Relaxed structures: BN

The amount of C in BN was varied, by putting it in place of one N atom in cells of 48, 32 and 16 atoms. In each cell the atoms and the lattice relaxed.

C substituting for N in BN (P63mc), 4.17% C, spin-polarized, relaxed in PBEsol (VASP):
{"group": "R3", "cell": {"a": 8.822, "c": 12.65}, "sites": [["B", "3a", 0, 0, 0.1666], ["B", "3a", 0, 0, 0.4999], ["B", "3a", 0, 0, 0.8332], ["B", "9b", 0.0001, 0.1676, 0.9987], ["B", "9b", 0.0001, 0.6672, 0.9999], ["B", "9b", 0.0004, 0.167, 0.3333], ["B", "9b", 0.0005, 0.5002, 0.8332], ["B", "9b", 0.1665, 0.3338, 0.8328], ["B", "9b", 0.1666, 0.8332, 0.4997], ["B", "9b", 0.1666, 0.0003, 0.6664], ["C", "3a", 0, 0, 0.0427], ["N", "3a", 0, 0, 0.3756], ["N", "3a", 0, 0, 0.7086], ["N", "9b", 0.0001, 0.6665, 0.5419], ["N", "9b", 0.0002, 0.1678, 0.2099], ["N", "9b", 0.0014, 0.5008, 0.3751], ["N", "9b", 0.1657, 0.4989, 0.5409], ["N", "9b", 0.1665, 0, 0.542], ["N", "9b", 0.1665, 0.8331, 0.3753], ["N", "9b", 0.1673, 0.3347, 0.0422]]}

C substituting for N in BN (P63mc), 6.25% C, relaxed in PBEsol (VASP):
32
Lattice="-4.2235 -4.4136 0 -4.2232 4.4133 0 -4.2234 -0.0001 -5.0968" pbc="T T T"
N -7.897 -2.938 -5.089
N -10.026 -1.464 -5.088
B -8.453 -1.476 -5.095
N -5.802 -1.478 -5.092
B -10.561 1.471 -5.095
N -7.927 1.475 -5.089
B -6.354 1.476 -5.091
B -10.562 -0.733 -3.817
N -7.915 -0.733 -3.823
B -6.339 -0.732 -3.828
N -10.024 0.734 -3.828
B -8.452 0.738 -3.818
N -5.801 0.734 -3.818
B -4.229 0.738 -3.827
N -7.915 3.68 -3.822
B -6.354 -2.937 -2.554
N -5.802 -1.464 -2.557
B -4.229 -1.476 -2.55
N -7.897 1.475 -2.556
B -6.337 1.471 -2.55
N -3.703 1.475 -2.556
N -5.802 2.936 -2.553
B -8.452 -1.469 -2.546
C -5.791 -3.679 -1.274
N -7.897 -0.747 -1.274
B -6.334 -0.743 -1.274
N -3.705 -0.747 -1.274
B -2.131 -0.743 -1.274
B -8.447 0.734 -1.274
N -5.8 0.734 -1.274
B -4.226 0.734 -1.274
B -4.228 2.945 -0.003

C substituting for N in BN (P63mc), 12.5% C, relaxed in PBEsol (VASP):
16
Lattice="-4.2486 0.0005 -2.5491 -4.2486 0.0005 2.5491 -0.0005 4.4234 -2.5491" pbc="T T T"
N -3.727 3.678 -3.824
N -1.586 2.951 -2.551
N -3.706 1.484 -2.549
B -4.255 2.949 -2.544
N -5.834 2.951 -2.547
N -5.831 0.736 -1.275
B -4.25 0.741 -1.275
C -1.563 0.731 -1.275
B -6.407 3.673 -1.275
N -3.693 3.678 -1.275
B -2.123 3.682 -1.275
B -6.401 1.487 -0.008
N -3.706 1.484 0
B -2.152 1.486 0.008
B -4.255 2.949 -0.005
B -4.244 0.734 1.275
